Orthorhombic MgCo4Ni2Si6 from first principles

The starting structure is that of MgNi6Si6 (Cmmm), with the Ni on one of its sites replaced by Co.

VASP relaxed the atoms and the lattice in PBE, with PBE PAW potentials (Mg, Si, Co, Ni_pv), a 520 eV cutoff, Gaussian smearing of 0.1 eV and 6×6×4 k-points along the computed cell's own vectors. The spins are collinear and spin–orbit coupling is left out, so no moment has an orbital part. An atom's moment is the part within a sphere round it, so the atoms' moments needn't add up to the cell's. In a test, a search of spin orders like the one below ended with antiparallel spins for three in four known antiferromagnets, and with parallel ones for seven in eight ferromagnets.

Computing times, on virtual CPUs of a shared Intel Xeon server
Method | k-points | Work | Runs | Total CPU time
PBE (VASP) | 6×6×4 | 1 cell of 13 atoms, relaxed | 5 | 3.3 h
A total includes any relaxation, mostly from another method's geometry, and further runs for band edges, spin states, other properties or references, whose cells and meshes can differ.

A machine-learned potential finds that the relaxed structure, once disturbed, distorts and gains about 8 meV per atom or more. The PBE formation energy is against the pure elements, each relaxed by the same method, and has no fitted corrections. In a test on known compounds, such values lay typically 0.05 eV per atom from measured enthalpies, and over 0.18 in one case of ten. It doesn't show whether the crystal is stable against other compounds.

The crystal is orthorhombic, Cmmm (No. 65), with a = 4.930 Å, b = 8.383 Å, c = 7.558 Å. These and the sites are of the conventional cell, and the computed one has 13 atoms.

Element | Site | Position | Spin moment in PBE (μB)
Mg | 2b | 0, 1/2, 0 | 0.00
Si | 4l | 0, 1/2, 0.3438 | 0.00
Si | 4i | 0, 0.1679, 0 | 0.00
Si | 4j | 0, 0.1755, 1/2 | 0.00
Co | 8m | 1/4, 1/4, 0.2493 | 0.13
Ni | 4k | 0, 0, 0.2546 | 0.09

Net spin moment of the 13-atom cell: PBE gives 0.70 μB
Formation energy: PBE gives −0.453 eV/atom
Volume: PBE gives 12.01 Å³ per atom

In PBE the state given has parallel spins, and no gap or one of under 0.1 eV. Its spins started with sizes of 2.5 μB on Co and 1.5 μB on Ni. The crystal was first relaxed from a start with parallel spins, and two other patterns of signs were then tried at that geometry. The first state is the one given. The nearest other had no atom with a moment of 0.1 μB or more, with a net moment of 0.00 μB for this cell, and lay 2 meV per atom of Co or Ni above it. So small a difference leaves the true order open. The relaxation kept the symmetry of the atoms and their starting spins. Any distortions of under 0.02 Å were then averaged out.